Relaxed structures: Tl2CrFCl3

In Tl2CrFCl3, a fraction x of the Cl atoms was replaced by I. Every composition used one cell of 14 atoms with 6 of these sites, and the atoms and the lattice relaxed.

Tl2CrFCl3 (Immm), spin-polarized, relaxed in r2SCAN:
{"group": "Immm", "cell": {"a": 3.953, "b": 5.26, "c": 16.587}, "sites": [["Cl", "2d", 0, 0.5, 0], ["Cl", "4i", 0, 0, 0.152], ["Cr", "2a", 0, 0, 0], ["F", "2b", 0, 0.5, 0.5], ["Tl", "4i", 0, 0, 0.3503]]}

Tl2CrFCl3 (Immm), spin-polarized, relaxed in PBEsol:
{"group": "Immm", "cell": {"a": 4.008, "b": 5.047, "c": 16.243}, "sites": [["Cl", "2d", 0, 0.5, 0], ["Cl", "4i", 0, 0, 0.1507], ["Cr", "2a", 0, 0, 0], ["F", "2b", 0, 0.5, 0.5], ["Tl", "4i", 0, 0, 0.3514]]}

Tl4Cr2F2ICl5 (C2/m), spin-polarized, relaxed in PBEsol:
{"group": "C2/m", "cell": {"a": 6.65, "b": 16.493, "c": 6.631, "beta": 106.74}, "sites": [["Cl", "2c", 0, 0, 0.5], ["Cl", "8j", 0.2415, 0.1477, 0.2577], ["Cr", "4i", 0.2385, 0, 0.2618], ["F", "2a", 0, 0, 0], ["F", "2d", 0, 0.5, 0.5], ["I", "2b", 0, 0.5, 0], ["Tl", "8j", 0.2379, 0.1561, 0.7414]]}

Tl4Cr2F2I3Cl3 (C2), spin-polarized, relaxed in PBEsol:
{"group": "C2", "cell": {"a": 6.678, "b": 17.651, "c": 6.668, "beta": 105.93}, "sites": [["Cl", "2b", 0, 0.3642, 0.5], ["Cl", "4c", 0.212, 0.9983, 0.7596], ["Cr", "2a", 0, 0.9986, 0], ["Cr", "2b", 0, 0.4967, 0.5], ["F", "4c", 0.2398, 0.4985, 0.756], ["I", "2a", 0, 0.1706, 0], ["I", "2a", 0, 0.8269, 0], ["I", "2b", 0, 0.6527, 0.5], ["Tl", "2a", 0, 0.3636, 0], ["Tl", "2a", 0, 0.6341, 0], ["Tl", "2b", 0, 0.1407, 0.5], ["Tl", "2b", 0, 0.8583, 0.5]]}

Tl4Cr2F2I5Cl (C2/m), spin-polarized, relaxed in PBEsol:
{"group": "C2/m", "cell": {"a": 6.842, "b": 17.843, "c": 6.843, "beta": 107.38}, "sites": [["Cl", "2b", 0, 0.5, 0], ["Cr", "4i", 0.2402, 0.5, 0.7597], ["F", "2a", 0, 0, 0], ["F", "2d", 0, 0.5, 0.5], ["I", "2c", 0, 0, 0.5], ["I", "8j", 0.2482, 0.1587, 0.2529], ["Tl", "8j", 0.2416, 0.354, 0.2405]]}

Tl2CrFI3 (Immm), spin-polarized, relaxed in r2SCAN:
{"group": "Immm", "cell": {"a": 4.039, "b": 5.896, "c": 18.667}, "sites": [["Cr", "2a", 0, 0, 0], ["F", "2b", 0, 0.5, 0.5], ["I", "2d", 0, 0.5, 0], ["I", "4i", 0, 0, 0.1575], ["Tl", "4i", 0, 0, 0.3473]]}

Tl2CrFI3 (Immm), spin-polarized, relaxed in PBEsol:
{"group": "Immm", "cell": {"a": 4.029, "b": 5.712, "c": 18.12}, "sites": [["Cr", "2a", 0, 0, 0], ["F", "2b", 0, 0.5, 0.5], ["I", "2d", 0, 0.5, 0], ["I", "4i", 0, 0, 0.1563], ["Tl", "4i", 0, 0, 0.3477]]}
